PtVMoS6 (Cm)

This crystal was built from PtVMoSe6 (Cm; itself made from PtSe2 by substitution) by replacing Se by S.

Method
We optimised the atoms and lattice with plane-wave r2SCAN+rVV10 in VASP, keeping the symmetry.

Computing times, on virtual CPUs of a shared Intel Xeon server
Method | k-points | One run
r2SCAN+rVV10 (VASP) | 9×9×4 | not given
OFR2 (VASP) | 9×9×4 | not given
PBEsol+DMFT (w2dynamics) | 10×10×4 | 27 min on 8 CPUs
One run is the wall time to compute the 9-atom cell from scratch, at fixed geometry with those k-points, plus any analysis of its bands, orbitals and charges, which differs between methods. DMFT's k-points and times are for primitive cells, which can have fewer atoms, and one run covers its bands and all the iterations of its loop.

The formation energy's elemental references include the S8 molecule. The density of states is a broadened average over interpolated bands, and can be 20% or more from the value at the Fermi level itself.

Structure
The crystal is monoclinic (Cm). Its primitive cell in POSCAR format:
PtVMoS6
1.0
6.181 -1.6613 -0.0738
6.181 1.6613 -0.0738
-1.9286 0 7.8204
V S Mo Pt
1 6 1 1
Direct
0.6431 0.6431 0.3031
0.691 0.691 0.6164
0.9737 0.9737 0.7103
0.0165 0.0165 0.3229
0.2906 0.2906 0.3607
0.3713 0.3713 0.9701
0.658 0.658 0.0193
0.0241 0.0241 0.033
0.3316 0.3316 0.6642

Properties
Property | r2SCAN+rVV10
Formation energy (eV/atom) | −0.775
Volume per atom (Å³) | 17.79
Density of states at E_F (states/eV per atom) | 0.34

It has no band gap in r2SCAN+rVV10, and the states at the Fermi level are mainly S p, V d and Mo d. Dynamical mean-field theory (PBEsol+DMFT in w2dynamics; U = 3.2 eV and J = 0.53 eV on Mo d; U = 4.9 eV and J = 0.64 eV on V d; a static U of 3 eV on S p) describes the paramagnet at 600 K. Such results depend on U and J, and some true Mott insulators stay metals. The paramagnet is a Fermi liquid. It has a mass enhancement of 1.1 and no large unscreened d moment.